Trigonal Mn3Ag3O4 from first principles

Mn3Ag3O4 was derived from Cu3O2 (R-3m) by replacing Cu by Au, then replacing 50% of the Au by Ag in an ordered pattern, then replacing Au by Mn.

How was it computed?
The geometry is from r2SCAN (our DFT code, 500 eV cutoff) under symmetry constraints. Values from the hybrid HSE06 (our DFT code) and PBEsol (our DFT code) follow a separate relaxation.

Computing times, on virtual CPUs of a shared AMD EPYC server
Method | k-points | One run
r2SCAN (our DFT code) | 6×6×6 | 1.8 min on 1 CPU
PBEsol (our DFT code) | 6×6×6 | 60 s on 1 CPU
r2SCAN (our DFT code, second run) | 6×6×6 | 66 s on 1 CPU
HSE06 (our DFT code) | 6×6×6 | 78 s on 12 CPUs
HSE06 (VASP) | 4×4×4 | not given
PBEsol+DMFT (w2dynamics) | 6×6×6 | not given
One run is the wall time to compute the 10-atom cell from scratch, at fixed geometry with those k-points, plus any analysis of its bands, orbitals and charges, which differs between methods. DMFT's k-points and times are for primitive cells, which can have fewer atoms, and one run covers its bands and all the iterations of its loop.

A machine-learned potential finds that this structure, once disturbed, distorts and gains at least 206 meV per atom. The formation energy's elemental references include antiferromagnetic fcc Mn. HSE06 tends to make a metal's bands too wide and its moments too large, so a GGA is often nearer to measurement. The density of states is a broadened average over interpolated bands, and can be 20% or more from the value at the Fermi level itself. Bulk Mn3Ag3O4 was computed with parallel spins. At its relaxed geometry under PBEsol, the lower of two antiparallel starts ends about 170 meV per magnetic atom lower, so the moment, gap and stability given are not the ground state's.

What does the calculation predict?
Method | Formation energy (eV/atom) | Spin moment per atom (μB) | Volume per atom (Å³) | Density of states at E_F (states/eV per atom)
r2SCAN | −0.651 | 1.40 | 16.49 | 0.25
HSE06 | −0.592 | 1.40 | 17.96 | 0.10
PBEsol | −0.326 | 1.40 | 15.53 | 0.36

It has no band gap in r2SCAN, and the states at the Fermi level are mainly Mn d and Mn s. It has none in HSE06 either. Dynamical mean-field theory (PBEsol+DMFT in w2dynamics; U = 6.8 eV and J = 0.76 eV on Mn d; a static U of 8 eV on O p) describes the paramagnet at 600 K. Such results depend on U and J, and some true Mott insulators stay metals. The paramagnet is a bad metal with frozen moments, and no quasiparticles at the Fermi level. It has unscreened d moments of up to 4.6 μB.

What is known of its stability?
At 0 K, r2SCAN finds it unstable in this magnetic order.

Where are the atoms?
The crystal is trigonal (R-3m). Its primitive cell in extended XYZ format, in Å:
10
Lattice="0 -3.6141 -4.8598 3.1299 -1.8071 4.8598 -3.1299 -1.8071 4.8598" pbc="T T T"
O 0 -3.614 -2.641
O 0 -3.614 4.208
O 0 -3.614 0.211
O 0 -3.614 7.941
Ag 0 -1.807 1.215
Ag -1.565 -4.518 1.215
Ag 1.565 -4.518 1.215
Mn 0 -5.421 3.645
Mn 1.565 -2.711 3.645
Mn -1.565 -2.711 3.645